Monoclinic Ta3Nb5Co8 from first principles

This crystal was built from TaRh (P21/m) by replacing Rh by Cu, then replacing Cu by Co, then replacing 62.5% of the Ta by Nb in an ordered pattern.

Method
We optimised the atoms and lattice with plane-wave r2SCAN in our DFT code, keeping the symmetry. We then ran the hybrid HSE06 (our DFT code) on the result. For comparison we relaxed it with PBEsol (our DFT code).

Computing times, on virtual CPUs of a shared AMD EPYC server
Method | k-points | One run
r2SCAN (our DFT code) | 6×6×6 | 2.2 min on 2 CPUs
r2SCAN (VASP) | 6×6×6 | not given
PBEsol (our DFT code) | 6×6×6 | 3.4 min on 1 CPU
r2SCAN+rVV10 (our DFT code) | 6×6×6 | 96 s on 2 CPUs
HSE06 (our DFT code) | 6×6×6 | 2 min on 16 CPUs
One run is the wall time to compute the 16-atom cell from scratch, at fixed geometry with those k-points, plus any analysis of its bands, orbitals and charges, which differs between methods.

The properties listed below are for a state with no moment on Co. HSE06 tends to make a metal's bands too wide and its moments too large, so a GGA is often nearer to measurement. The density of states is a broadened average over interpolated bands, and can be 20% or more from the value at the Fermi level itself.

Structure
The crystal is monoclinic (Cm). Its primitive cell in POSCAR format:
Ta3Nb5Co8
1.0
-1.0936 3.9282 4.8648
-1.0936 -3.9282 4.8648
4.9436 0 4.3381
Co Nb Ta
8 5 3
Direct
0.4348 0.1848 0.2024
0.682 0.432 0.7074
0.9335 0.6835 0.2052
0.1825 0.9325 0.707
0.3162 0.5662 0.2954
0.5672 0.8173 0.7935
0.8162 0.0662 0.2954
0.0673 0.3172 0.7935
0.231 0.981 0.0702
0.4814 0.2314 0.5714
0.7306 0.4806 0.0693
0.5191 0.7696 0.4298
0.0196 0.2691 0.4298
0.9812 0.7312 0.5711
0.77 0.0175 0.9293
0.2675 0.52 0.9293

Properties
Formation energy (eV/atom): r2SCAN gives −0.094, PBEsol gives −0.210
Volume per atom (Å³): r2SCAN gives 14.14, PBEsol gives 13.92
Density of states within 0.4 eV of E_F (states/eV per atom): r2SCAN gives 0.65, HSE06 gives 0.39, PBEsol gives 0.76

It has no band gap in r2SCAN, and the states at the Fermi level are mainly Co d and Nb d. It has none in HSE06 either.

Stability
At 0 K, the machine-learned potential MACE-MPA-0 finds no imaginary vibration at the zone centre.